Crystal record: Cr2PdTe6 (P-31m)

The starting structure is a calculated one from the Alexandria database (agm005786917).

VASP relaxed the cell in rev-vdW-DF2, with PBE PAW potentials (Cr_pv, Pd, Te), a 500 eV cutoff, Gaussian smearing of 0.1 eV. A copy was also relaxed with r2SCAN+rVV10 (VASP).

Computing times, on virtual CPUs of a shared Intel Xeon server
Method | k-points | One run
rev-vdW-DF2 (VASP) | 5×5×5 | not given
OFR2 (VASP) | 5×5×5 | not given
r2SCAN+rVV10 (VASP) | 5×5×5 | not given
HSE12s (VASP) | 3×3×3 | not given
HSE06 (VASP) | 3×3×3 | not given
PBEsol+DMFT (w2dynamics) | 6×6×6 | 11 min on 8 CPUs
One run is the wall time to compute the 9-atom cell from scratch, at fixed geometry with those k-points, plus any analysis of its bands, orbitals and charges, which differs between methods. DMFT's k-points and times are for primitive cells, which can have fewer atoms, and one run covers its bands and all the iterations of its loop.

The density of states is a broadened average over interpolated bands, and can be 20% or more from the value at the Fermi level itself. The spins were started parallel, and another order may lie lower. The k-mesh alone can make changes of about 3% in the density of states, so its trend here is hardly resolved.

Formation energy (eV/atom): rev-vdW-DF2 gives −0.191, r2SCAN+rVV10 gives −0.344
Spin moment per atom (μB): rev-vdW-DF2 gives 0.56, r2SCAN+rVV10 gives 0.60
Volume per atom (Å³): rev-vdW-DF2 gives 25.22, r2SCAN+rVV10 gives 25.93
Density of states at E_F (states/eV per atom): rev-vdW-DF2 gives 0.44, r2SCAN+rVV10 gives 0.38

It has no band gap in rev-vdW-DF2, and the states at the Fermi level are mainly Te p and Cr d. Dynamical mean-field theory (PBEsol+DMFT in w2dynamics; U = 4.5 eV and J = 0.7 eV on Cr d; U = 5.1 eV and J = 0.7 eV on Pd d; a static U of 2 eV on Te p) describes the paramagnet at 600 K. Such results depend on U and J, and some true Mott insulators stay metals. The paramagnet is a bad metal, in which d electrons of Cr scatter too strongly to form quasiparticles, so it has no mass enhancement. It has unscreened d moments of up to 3.1 μB.

The crystal is trigonal (P-31m). Its primitive cell in JSON:
{"lattice_angstrom": [[3.3647, 0.0, 5.8279], [3.3647, 0.0, -5.8279], [0.0, 5.7886, 0.0]], "species": ["Cr", "Cr", "Pd", "Te", "Te", "Te", "Te", "Te", "Te"], "fractional": [[0.3333, 0.6667, 0.0], [0.6667, 0.3333, 0.0], [0.0, 0.0, 0.0], [0.3396, 0.0, 0.2587], [0.6604, 0.0, 0.7413], [0.0, 0.3396, 0.2587], [0.0, 0.6604, 0.7413], [0.6604, 0.6604, 0.2587], [0.3396, 0.3396, 0.7413]]}